Crystal record: Hf2IrSi2 (P4/mbm)

The starting structure is a calculated one from the Alexandria database (agm003017870).

VASP relaxed the cell in r2SCAN, with PBE PAW potentials (Si, Hf_pv, Ir), a 450 eV cutoff, Gaussian smearing of 0.1 eV. That geometry also served for the hybrid HSE06 (VASP). A copy was also relaxed with PBEsol (VASP) and the machine-learned potential PET-OMat-S.

Computing times, on virtual CPUs of a shared Intel Xeon server
Method | k-points | One run
r2SCAN (VASP) | 6×6×8 | not given
r2SCAN (GPAW) | 6×6×8 | 4.1 min on 8 CPUs
PBEsol (VASP) | 6×6×8 | not given
MS-B86bl (VASP) | 6×6×8 | not given
rSCAN (VASP) | 6×6×8 | not given
HSE06 (VASP) | 6×6×8 | not given
PET-OMat-S | n/a | under 1 s on 1 CPU
One run is the wall time to compute the 10-atom cell from scratch, at fixed geometry with those k-points, plus any analysis of its bands, orbitals and charges, which differs between methods. HSE06 (VASP) takes its exact exchange from every second k-point along each axis.

HSE06 tends to make a metal's bands too wide and its moments too large, so a GGA is often nearer to measurement. The density of states is a broadened average over interpolated bands, and can be 20% or more from the value at the Fermi level itself. The k-mesh alone can make changes of about 3% in the density of states, so its trend here is hardly resolved.

Property | Method and value
Formation energy (eV/atom) | r2SCAN gives −1.053, PBEsol gives −1.046, PET-OMat-S gives −0.977
Volume per atom (Å³) | r2SCAN gives 16.11, PBEsol gives 15.93, PET-OMat-S gives 16.40
Bulk modulus (GPa) | PET-OMat-S gives 178
Density of states at E_F (states/eV per atom) | r2SCAN gives 0.38, HSE06 gives 0.27, PBEsol gives 0.41
Highest phonon at Γ (cm⁻¹) | PBEsol gives 475, PET-OMat-S gives 461

It has no band gap in r2SCAN, and the states at the Fermi level are mainly Hf d and Ir d. It has none in HSE06 either.

At 0 K, PBEsol finds no imaginary vibration at the zone centre.

The crystal is tetragonal (P4/mbm). Its primitive cell in POSCAR format:
Hf2IrSi2
1.0
6.2236 0 0
0 0 -6.2236
0 4.1589 0
Si Hf Ir
4 4 2
Direct
0.3652 0.8652 0.5
0.6348 0.1348 0.5
0.1348 0.3652 0.5
0.8652 0.6348 0.5
0.1687 0.6687 0
0.8313 0.3313 0
0.3313 0.1687 0
0.6687 0.8313 0
0 0 0.5
0.5 0.5 0.5